Relaxed structures: Fe2NiB2

In Fe2NiB2, one Ni atom in 8 was replaced by Li or Pt. All runs used one cell of 40 atoms, in which the atoms and the lattice relaxed.

Li substituting for Ni in Fe2NiB2 (P4/mbm), 1 in 8, spin-polarized, relaxed in PBEsol:
{"group": "I4/m", "cell": {"a": 7.525, "c": 11.577}, "sites": [["B", "8h", 0.1296, 0.7504, 0.5], ["B", "8h", 0.1305, 0.7448, 0], ["B", "16i", 0.1294, 0.7507, 0.2489], ["Fe", "16i", 0.0802, 0.249, 0.3739], ["Fe", "16i", 0.0812, 0.2485, 0.122], ["Li", "2a", 0, 0, 0], ["Ni", "2b", 0, 0, 0.5], ["Ni", "4c", 0, 0.5, 0], ["Ni", "4d", 0, 0.5, 0.25], ["Ni", "4e", 0, 0, 0.2484]]}

Pt substituting for Ni in Fe2NiB2 (P4/mbm), 1 in 8, spin-polarized, relaxed in PBEsol:
{"group": "I4/m", "cell": {"a": 7.565, "c": 11.765}, "sites": [["B", "8h", 0.1287, 0.7519, 0.5], ["B", "8h", 0.134, 0.7416, 0], ["B", "16i", 0.1296, 0.7508, 0.2488], ["Fe", "16i", 0.0777, 0.2491, 0.3739], ["Fe", "16i", 0.0847, 0.2588, 0.1283], ["Ni", "2b", 0, 0, 0.5], ["Ni", "4c", 0, 0.5, 0], ["Ni", "4d", 0, 0.5, 0.25], ["Ni", "4e", 0, 0, 0.2466], ["Pt", "2a", 0, 0, 0]]}
